Orthorhombic Pb6Te3SeS2 from first principles

Pb6Te3SeS2 was built from PbTe (Fm-3m) by making a 3 + 3 superlattice of Te and Se (110) planes, then replacing 66.7% of the Se by S in an ordered pattern.

We optimised the atoms and lattice with plane-wave HSE06 in our DFT code, keeping the symmetry. For comparison we relaxed it with r2SCAN (our DFT code), the machine-learned potential PET-OMat-S and r2SCAN+rVV10 (our DFT code).

Computing times, on virtual CPUs of a shared Intel Xeon server
Method | k-points | One run
HSE06 (our DFT code) | 6×4×2 | 93 s on 4 CPUs
r2SCAN (our DFT code) | 6×4×2 | 2.4 min on 1 CPU
r2SCAN+rVV10 (our DFT code) | 6×4×2 | 55 s on 4 CPUs
HISS (our DFT code) | 5×3×2 | 91 s on 2 CPUs
PET-OMat-S | n/a | under 1 s on 1 CPU
One run is the wall time to compute the 12-atom cell from scratch, at fixed geometry with those k-points, plus any analysis of its bands, orbitals and charges, which differs between methods. Semilocal runs correct the energies, forces and stresses of HISS (our DFT code) for a coarse k-mesh, and a single run's time leaves them out.

A machine-learned potential finds that this structure, once disturbed, distorts and gains at least 8 meV per atom. Spin-orbit coupling is left out of the properties listed below, though the crystal holds Pb and Te. The formation energy's elemental references include the S8 molecule.

The crystal is orthorhombic (Pmmm). Its primitive cell in extended XYZ format, in Å:
12
Lattice="4.42 0 0 0 6.3366 0 0 0 13.3296" pbc="T T T"
S 0 3.168 0.12
S 0 3.168 4.324
Te 0 3.168 8.886
Te 2.21 0 6.589
Te 2.21 0 11.184
Se 2.21 0 2.222
Pb 0 0 0.146
Pb 0 0 4.297
Pb 0 0 8.886
Pb 2.21 3.168 2.222
Pb 2.21 3.168 6.417
Pb 2.21 3.168 11.355

The polar vibrations of monochalcogenides of Ge, Sn or Pb are sensitive to the pseudopotential, the basis and, with a narrow gap or none, the k-mesh. Under one functional, two programs can differ on them by tens of cm⁻¹, and even on whether the cell is stable, so a difference between methods needn't come from the functional. At 0 K, PBEsol in our DFT code finds it unstable, with imaginary vibration at the zone centre (down to 68i cm⁻¹).

Property | HSE06 | r2SCAN | PET-OMat-S | r2SCAN+rVV10
Band gap (eV) | 0.61 | 0.49 | n/a | 0.40
Formation energy (eV/atom) | −0.485 | −0.558 | −0.452 | −0.566
Volume per atom (Å³) | 31.11 | 31.29 | 31.81 | 30.72

In HSE06 the gap is direct in this ordered cell. Local-orbital LDA in the program CP2K disagrees on the band gap, giving 0.00 eV. PBEsol in our DFT code disagrees on the band gap, giving 0.05 eV.